Trigonal InPbS from first principles

InPbS was derived from GaPbTe (R-3m; itself made from GaGeTe by substitution) by replacing Ga by In, then replacing Te by S.

The geometry is from rev-vdW-DF2 (VASP, 450 eV cutoff) under symmetry constraints.

Computing times, on virtual CPUs of a shared server
Method | k-points | One run
rev-vdW-DF2 (VASP) | 9×9×9 | 3 min on 4 CPUs
One run is the wall time to compute the 6-atom cell from scratch, at fixed geometry with those k-points, plus any analysis of its bands, orbitals and charges, which differs between methods.

The cell's proportions changed by 34% as it relaxed. A machine-learned potential finds that this structure, once disturbed, distorts and gains at least 24 meV per atom. The density of states is a broadened average over interpolated bands, and can be 20% or more from the value at the Fermi level itself. The formation energy's elemental references include the S8 molecule.

Property | rev-vdW-DF2
Formation energy (eV/atom) | −0.238
Volume per atom (Å³) | 29.13
Density of states at E_F (states/eV per atom) | 0.55

It has no band gap in rev-vdW-DF2. Local-orbital LDA in the program CP2K disagrees on the volume per atom, giving 27.06 Å³.

The crystal is trigonal (R-3m). Its primitive cell in POSCAR format:
InPbS
1.0
-1.8814 3.2587 0
1.8814 3.2587 0
-1.8814 -1.0862 -14.2541
In S Pb
2 2 2
Direct
0.2299 0.5403 0.3104
0.7701 0.4597 0.6896
0.1336 0.7329 0.5993
0.8664 0.2671 0.4007
0.3009 0.3981 0.0972
0.6991 0.6019 0.9028